Tetragonal KLaCr2O6 from first principles

KLaCr2O6 was derived from KLaV2O6 (P4/mmm; itself made from SrFeO3 by substitution) by replacing V by Cr.

We optimised the atoms and lattice with plane-wave PBE, keeping the symmetry. We then ran r2SCAN on the result. For comparison we relaxed it with the machine-learned potential MACE-MPA-0.

Computing times, on virtual CPUs of a shared Intel Xeon (Granite Rapids) server
Method | k-points | One run
PBE | 8×8×4 | 93 s on 1 CPU
r2SCAN | 8×8×4 | 2.3 min on 1 CPU
MACE-MPA-0 | n/a | under 1 s on 1 CPU
One run is the wall time to compute the 10-atom cell from scratch, at fixed geometry with those k-points, plus any analysis of its bands, orbitals and charges, which differs between methods.

The density of states is a broadened average over interpolated bands, and can be 20% or more from the value at the Fermi level itself. PBE often misses the gap of magnetic compounds like this one. Bulk KLaCr2O6 was computed with parallel spins. At its relaxed geometry under PBE, the lower of two antiparallel starts ends within 15 meV per magnetic atom, so the true order is left open.

data_KLaCr2O6
_symmetry_space_group_name_H-M 'P4/mmm'
_symmetry_Int_Tables_number 123
_cell_length_a 3.885
_cell_length_b 3.885
_cell_length_c 7.557
_cell_angle_alpha 90
_cell_angle_beta 90
_cell_angle_gamma 90
loop_
_atom_site_label
_atom_site_fract_x
_atom_site_fract_y
_atom_site_fract_z
O1 0.5 0.5 0
O2 0 0.5 0.2308
O3 0.5 0.5 0.5
K1 0 0 0.5
Cr1 0.5 0.5 0.2586
La1 0 0 0

At 0 K, MACE-MPA-0 finds it unstable, with imaginary vibration at the zone centre (down to 114i cm⁻¹).

Property | Method and value
Formation energy (eV/atom) | PBE gives −2.282
Spin moment per atom (μB) | PBE gives 0.40, r2SCAN gives 0.40
Volume per atom (Å³) | PBE gives 11.40, MACE-MPA-0 gives 11.89
Bulk modulus (GPa) | MACE-MPA-0 gives 138
Density of states at E_F (states/eV per atom) | PBE gives 0.49, r2SCAN gives 0.39

It has no band gap in PBE, and the states at the Fermi level are mainly Cr d and O p.